Crystal record: Mn8RuZn7Bi8 (Fm-3m)

The starting structure is that of Ru9Zn7Sb8 (Fm-3m), with the Ru on one of its sites replaced by Mn, and Sb replaced by Bi.

Method
VASP relaxed the atoms and the lattice in PBE, with PBE PAW potentials (Mn_pv, Zn, Ru_pv, Bi), a 520 eV cutoff, Gaussian smearing of 0.1 eV and 4×4×4 k-points along the computed cell's own vectors. The spins are collinear and spin–orbit coupling is left out, so no moment has an orbital part. An atom's moment is the part within a sphere round it, so the atoms' moments needn't add up to the cell's. In a test, such moments on V to Ni lay typically 0.2 to 0.4 μB from measured ordered moments. In a test, a search of spin orders like the one below ended with antiparallel spins for three in four known antiferromagnets, and with parallel ones for seven in eight ferromagnets.

Computing times, on virtual CPUs of a shared Intel Xeon server
Method | k-points | Work | Runs | Total CPU time
PBE (VASP) | 4×4×4 | 1 cell of 24 atoms, relaxed | 7 | 5.1 h
A total includes any relaxation, mostly from another method's geometry, and further runs for band edges, spin states, other properties or references, whose cells and meshes can differ.

The PBE formation energy is against the pure elements, each relaxed by the same method, and has no fitted corrections. In a test on known compounds, such values lay typically 0.05 eV per atom from measured enthalpies, and over 0.18 in one case of ten.

Structure
The crystal is cubic (Fm-3m). Its 24-atom cell in JSON:
{"lattice_angstrom": [[0.0, 6.2298, 6.2298], [6.2298, 0.0, 6.2298], [6.2298, 6.2298, 0.0]], "species": ["Mn", "Mn", "Mn", "Mn", "Mn", "Mn", "Mn", "Mn", "Zn", "Zn", "Zn", "Zn", "Zn", "Zn", "Zn", "Ru", "Bi", "Bi", "Bi", "Bi", "Bi", "Bi", "Bi", "Bi"], "fractional": [[0.1185, 0.1185, 0.1185], [0.1185, 0.1185, 0.6445], [0.6445, 0.1185, 0.1185], [0.1185, 0.6445, 0.1185], [0.8815, 0.8815, 0.8815], [0.8815, 0.8815, 0.3555], [0.8815, 0.3555, 0.8815], [0.3555, 0.8815, 0.8815], [0.5, 0.0, 0.0], [0.0, 0.5, 0.5], [0.0, 0.5, 0.0], [0.0, 0.0, 0.5], [0.5, 0.0, 0.5], [0.5, 0.5, 0.0], [0.0, 0.0, 0.0], [0.5, 0.5, 0.5], [0.7201, 0.2799, 0.2799], [0.2799, 0.7201, 0.7201], [0.2799, 0.7201, 0.2799], [0.2799, 0.2799, 0.7201], [0.7201, 0.2799, 0.7201], [0.7201, 0.7201, 0.2799], [0.25, 0.25, 0.25], [0.75, 0.75, 0.75]]}

Spin moments in μB, in the same order of atoms:
PBE: 3.31 3.31 3.31 3.31 −3.31 −3.31 −3.31 −3.31 0.00 0.00 0.00 0.00 0.00 0.00 0.00 0.00 0.00 0.00 0.00 0.00 0.00 0.00 −0.04 0.04

Results
Property | Method and value
Net spin moment of the 24-atom cell | PBE gives 0.00 μB
Formation energy | PBE gives 0.158 eV/atom
Volume | PBE gives 20.15 Å³ per atom

In PBE the state given has antiparallel spins that cancel, and no gap or one of under 0.1 eV. Its spins started with sizes of 4 μB on Mn. The crystal was first relaxed from a start with parallel spins, and two other patterns of signs were then tried at that geometry. The lower lay 74 meV per atom of Mn below the first state, so it was relaxed in its turn and is the one given. The first had parallel spins, with a net moment of 22.99 μB for this cell. An order that wasn't tried may lie lower. The relaxation kept the symmetry of the atoms and their starting spins. Any distortions of under 0.02 Å were then averaged out.

As the formation energy is positive, the crystal is unstable against its elements in this method.